Relaxed structures: NaNb4O5F

Biaxial strain was applied to NaNb4O5F in the (001) plane. Positive strain is tensile. The atoms and the rest of the lattice relaxed, so that the only stress is the imposed one.

NaNb4O5F (P4/mmm), -2% biaxial strain in the (001) plane, relaxed in r2SCAN (VASP):
{"group": "P4/mmm", "cell": {"a": 4.071, "c": 8.33}, "sites": [["F", "1d", 0.5, 0.5, 0.5], ["Na", "1b", 0, 0, 0.5], ["Nb", "2f", 0, 0.5, 0], ["Nb", "2h", 0.5, 0.5, 0.2413], ["O", "1a", 0, 0, 0], ["O", "4i", 0, 0.5, 0.2558]]}

NaNb4O5F (P4/mmm), -2% biaxial strain in the (001) plane, relaxed in PBEsol (VASP):
{"group": "P4/mmm", "cell": {"a": 4.05, "c": 8.309}, "sites": [["F", "1d", 0.5, 0.5, 0.5], ["Na", "1b", 0, 0, 0.5], ["Nb", "2f", 0, 0.5, 0], ["Nb", "2h", 0.5, 0.5, 0.2411], ["O", "1a", 0, 0, 0], ["O", "4i", 0, 0.5, 0.2546]]}

NaNb4O5F (P4/mmm), -1% biaxial strain in the (001) plane, relaxed in r2SCAN (VASP):
{"group": "P4/mmm", "cell": {"a": 4.112, "c": 8.283}, "sites": [["F", "1d", 0.5, 0.5, 0.5], ["Na", "1b", 0, 0, 0.5], ["Nb", "2f", 0, 0.5, 0], ["Nb", "2h", 0.5, 0.5, 0.2409], ["O", "1a", 0, 0, 0], ["O", "4i", 0, 0.5, 0.2561]]}

NaNb4O5F (P4/mmm), -1% biaxial strain in the (001) plane, relaxed in PBEsol (VASP):
{"group": "P4/mmm", "cell": {"a": 4.091, "c": 8.261}, "sites": [["F", "1d", 0.5, 0.5, 0.5], ["Na", "1b", 0, 0, 0.5], ["Nb", "2f", 0, 0.5, 0], ["Nb", "2h", 0.5, 0.5, 0.2408], ["O", "1a", 0, 0, 0], ["O", "4i", 0, 0.5, 0.255]]}

NaNb4O5F (P4/mmm), +1% biaxial strain in the (001) plane, relaxed in r2SCAN (VASP):
{"group": "P4/mmm", "cell": {"a": 4.195, "c": 8.193}, "sites": [["F", "1d", 0.5, 0.5, 0.5], ["Na", "1b", 0, 0, 0.5], ["Nb", "2f", 0, 0.5, 0], ["Nb", "2h", 0.5, 0.5, 0.2401], ["O", "1a", 0, 0, 0], ["O", "4i", 0, 0.5, 0.2567]]}

NaNb4O5F (P4/mmm), +1% biaxial strain in the (001) plane, relaxed in PBEsol (VASP):
{"group": "P4/mmm", "cell": {"a": 4.174, "c": 8.17}, "sites": [["F", "1d", 0.5, 0.5, 0.5], ["Na", "1b", 0, 0, 0.5], ["Nb", "2f", 0, 0.5, 0], ["Nb", "2h", 0.5, 0.5, 0.2401], ["O", "1a", 0, 0, 0], ["O", "4i", 0, 0.5, 0.2559]]}

NaNb4O5F (P4/mmm), +2% biaxial strain in the (001) plane, relaxed in r2SCAN (VASP):
{"group": "P4/mmm", "cell": {"a": 4.237, "c": 8.151}, "sites": [["F", "1d", 0.5, 0.5, 0.5], ["Na", "1b", 0, 0, 0.5], ["Nb", "2f", 0, 0.5, 0], ["Nb", "2h", 0.5, 0.5, 0.2397], ["O", "1a", 0, 0, 0], ["O", "4i", 0, 0.5, 0.257]]}

NaNb4O5F (P4/mmm), +2% biaxial strain in the (001) plane, relaxed in PBEsol (VASP):
{"group": "P4/mmm", "cell": {"a": 4.215, "c": 8.125}, "sites": [["F", "1d", 0.5, 0.5, 0.5], ["Na", "1b", 0, 0, 0.5], ["Nb", "2f", 0, 0.5, 0], ["Nb", "2h", 0.5, 0.5, 0.2397], ["O", "1a", 0, 0, 0], ["O", "4i", 0, 0.5, 0.2563]]}

NaNb4O5F (P4/mmm), +2% biaxial strain in the (001) plane, other dimensions held, relaxed in r2SCAN (VASP):
{"group": "P4/mmm", "cell": {"a": 4.237, "c": 8.238}, "sites": [["F", "1d", 0.5, 0.5, 0.5], ["Na", "1b", 0, 0, 0.5], ["Nb", "2f", 0, 0.5, 0], ["Nb", "2h", 0.5, 0.5, 0.239], ["O", "1a", 0, 0, 0], ["O", "4i", 0, 0.5, 0.2548]]}

NaNb4O5F (P4/mmm), +2% biaxial strain in the (001) plane, other dimensions held, relaxed in PBEsol (VASP):
{"group": "P4/mmm", "cell": {"a": 4.215, "c": 8.215}, "sites": [["F", "1d", 0.5, 0.5, 0.5], ["Na", "1b", 0, 0, 0.5], ["Nb", "2f", 0, 0.5, 0], ["Nb", "2h", 0.5, 0.5, 0.239], ["O", "1a", 0, 0, 0], ["O", "4i", 0, 0.5, 0.254]]}
